Relaxed structures: Ba2YNbO6

In Ba2YNbO6, every Y atom was replaced by La or Lu. Each began in the structure of Ba2YNbO6, and the atoms and the lattice relaxed within its symmetry.

Ba2LaNbO6 (Fm-3m), held on the lattice of Ba2YNbO6, relaxed in PBE (VASP):
{"group": "Fm-3m", "cell": {"a": 8.52}, "sites": [["Ba", "8c", 0.25, 0.25, 0.25], ["La", "4b", 0, 0, 0.5], ["Nb", "4a", 0, 0, 0], ["O", "24e", 0, 0, 0.2309]]}
